Trigonal CsBaBr3 from first principles

This crystal was modelled from CsPbBr3 (R-3c) by replacing Pb by Ba.

How was it computed?
Our DFT code relaxed the cell in HSE06, with our DFT code's soft PAW datasets, plane waves to 420 eV, Gaussian smearing of 0.02 eV. A copy was also relaxed with r2SCAN (our DFT code) and the machine-learned potential PET-OMAD-S.

Computing times, on virtual CPUs of a shared Intel Xeon server
Method | k-points | One run
HSE06 (our DFT code) | 4×4×4 | 97 s on 4 CPUs
r2SCAN (our DFT code) | 4×4×4 | 93 s on 1 CPU
r2SCAN+rVV10 (our DFT code) | 4×4×4 | 50 s on 1 CPU
TASK (VASP) | 4×4×4 | not given
B3LYP (our DFT code) | 2×2×2 | 1.7 min on 1 CPU
HSE06+BSE (VASP) | 3×3×3 | not given
PET-OMAD-S | n/a | under 1 s on 1 CPU
One run is the wall time to compute the 10-atom cell from scratch, at fixed geometry with those k-points, plus any analysis of its bands, orbitals and charges, which differs between methods. Semilocal runs correct the energies, forces and stresses of B3LYP (our DFT code) for a coarse k-mesh, and a single run's time leaves them out. The time of a method with +BSE in its name includes its semilocal bands and screening, but not the run whose gap it borrows.

A machine-learned potential finds that this structure, once disturbed, distorts and gains at least 7 meV per atom. The formation energy's elemental references include the Br2 molecule.

Where are the atoms?
data_CsBaBr3
_symmetry_space_group_name_H-M 'R-3c'
_symmetry_Int_Tables_number 167
_cell_length_a 8.843
_cell_length_b 8.843
_cell_length_c 20.939
_cell_angle_alpha 90
_cell_angle_beta 90
_cell_angle_gamma 120
loop_
_atom_site_label
_atom_site_fract_x
_atom_site_fract_y
_atom_site_fract_z
Br1 0 0.4096 0.25
Cs1 0 0 0.25
Ba1 0 0 0

Cs has 3 Br at 3.62 Å; Ba has 6 Br at 3.19 Å.

What is known of its stability?
At 0 K, HSE06 finds it unstable, with imaginary vibration at the zone centre (down to 27i cm⁻¹).

What does the calculation predict?
Property | Method and value
Band gap (eV) | HSE06 gives 5.51, r2SCAN gives 4.99
Formation energy (eV/atom) | HSE06 gives −2.267, r2SCAN gives −2.407, PET-OMAD-S gives −2.124
Volume per atom (Å³) | HSE06 gives 47.27, r2SCAN gives 46.65, PET-OMAD-S gives 44.65
Harmonic-mean electron mass (m_e) | r2SCAN gives 0.420

In HSE06 the gap is direct. TASK in the program VASP disagrees on the harmonic-mean electron mass, giving 0.880 m_e. Excitons were added by the Bethe-Salpeter equation (HSE06+BSE, in VASP), on PBEsol bands moved rigidly to the gap of HSE06. The equation's k-mesh and limited bands can put its refractive index 5% off, or 10% near the absorption edge. HSE06's gap is often 1 to 3 eV too narrow in a wide-gap crystal, and about 1 eV in a thin film, which puts the excitons too low by as much, and an index up to 15% too high. In HSE06+BSE, the mean refractive index at 589 nm is 1.84.